Relaxed structures: NbV2Si6

Films of NbV2Si6 with (001) faces were cut to different thicknesses. Each has the bulk's composition, and bare surfaces. Indices refer to the conventional cell of the ordered crystal (C222). On the hexagonal axes of the simpler crystal in which V and Nb aren't told apart, (001) is of the type {0001}. The in-plane lattice was held at the bulk's, and all atoms relaxed.

The (001) surface of NbV2Si6 (C222), 6.4 Å film, relaxed in PBEsol (Quantum ESPRESSO):
9
Lattice="4.6105 0 0 -2.2755 4.0098 0 0 0 17.349" pbc="T T F"
Si 1.174 0.586 6.45
Si 1.161 3.424 6.45
V -1.138 2.005 6.665
Si 3.498 0.648 8.674
Nb 1.167 2.005 8.674
Si -1.163 3.362 8.674
V 2.305 0 10.684
Si -0.07 1.31 10.899
Si 2.404 2.7 10.899

The (001) surface of NbV2Si6 (C222), 12.8 Å film, relaxed in PBEsol (Quantum ESPRESSO):
18
Lattice="4.6105 0 0 -2.2755 4.0098 0 0 0 23.7615" pbc="T T F"
Si 1.177 0.577 6.444
Si 1.158 3.433 6.444
V -1.138 2.005 6.685
Si 3.496 0.641 8.688
Nb 1.167 2.005 8.654
Si -1.161 3.369 8.688
V 2.305 0 10.81
Si -0.018 1.302 10.849
Si 2.353 2.708 10.849
Si 1.141 0.627 12.913
Si 1.194 3.383 12.913
V -1.138 2.005 12.951
Si 3.504 0.653 15.073
Nb 1.167 2.005 15.108
Si -1.169 3.357 15.073
V 2.305 0 17.077
Si -0.079 1.309 17.318
Si 2.414 2.701 17.318

The (001) surface of NbV2Si6 (C222), 19.2 Å film, relaxed in PBEsol (Quantum ESPRESSO):
27
Lattice="4.6105 0 0 -2.2755 4.0098 0 0 0 30.1741" pbc="T T F"
Si 1.178 0.578 6.447
Si 1.157 3.432 6.447
V -1.138 2.005 6.69
Si 3.496 0.639 8.692
Nb 1.167 2.005 8.656
Si -1.161 3.37 8.692
V 2.305 0 10.815
Si -0.02 1.306 10.851
Si 2.354 2.704 10.851
Si 1.132 0.623 12.912
Si 1.203 3.386 12.912
V -1.138 2.005 12.96
Si 3.492 0.651 15.087
Nb 1.167 2.005 15.087
Si -1.157 3.358 15.087
V 2.305 0 17.214
Si -0.016 1.292 17.262
Si 2.351 2.718 17.262
Si 1.145 0.627 19.323
Si 1.19 3.382 19.323
V -1.138 2.005 19.359
Si 3.504 0.653 21.482
Nb 1.167 2.005 21.518
Si -1.169 3.356 21.482
V 2.305 0 23.484
Si -0.079 1.31 23.727
Si 2.414 2.7 23.727
